Relaxed structures: Pb2ZrSnO6

The crystal structure of Pb2ZrSnO6 was changed from P4mm to Cm or R3m. The composition was held, and the atoms and the lattice relaxed within each structure's symmetry.

Pb2ZrSnO6 (P4mm), unstable to distortion according to a learned potential, relaxed in r2SCAN (VASP):
{"group": "P4mm", "cell": {"a": 5.816, "c": 4.194}, "sites": [["O", "1a", 0, 0, 0.0321], ["O", "1b", 0.5, 0.5, 0.0271], ["O", "4d", 0.248, 0.248, 0.5646], ["Pb", "2c", 0, 0.5, 0.9399], ["Sn", "1a", 0, 0, 0.516], ["Zr", "1b", 0.5, 0.5, 0.5007]]}

Pb2ZrSnO6 (Cm), unstable to distortion according to a learned potential, relaxed in r2SCAN (VASP):
{"group": "Cm", "cell": {"a": 8.3, "b": 8.228, "c": 4.172, "beta": 90.84}, "sites": [["O", "2a", 0.2346, 0.5, 0.5575], ["O", "2a", 0.2391, 0, 0.5496], ["O", "2a", 0.4664, 0, 0.0288], ["O", "2a", 0.4714, 0.5, 0.0257], ["O", "4b", 0.4742, 0.248, 0.5513], ["Pb", "4b", 0.2728, 0.251, 0.9613], ["Sn", "2a", 0.492, 0, 0.5184], ["Zr", "2a", 0.4953, 0.5, 0.5089]]}

Pb2ZrSnO6 (R3m), unstable to distortion according to a learned potential, relaxed in r2SCAN (VASP):
{"group": "R3m", "cell": {"a": 5.84, "c": 14.501}, "sites": [["O", "9b", 0.1736, 0.3471, 0.579], ["O", "9b", 0.175, 0.35, 0.081], ["Pb", "3a", 0, 0, 0.283], ["Pb", "3a", 0, 0, 0.7856], ["Sn", "3a", 0, 0, 0.5084], ["Zr", "3a", 0, 0, 0.0109]]}
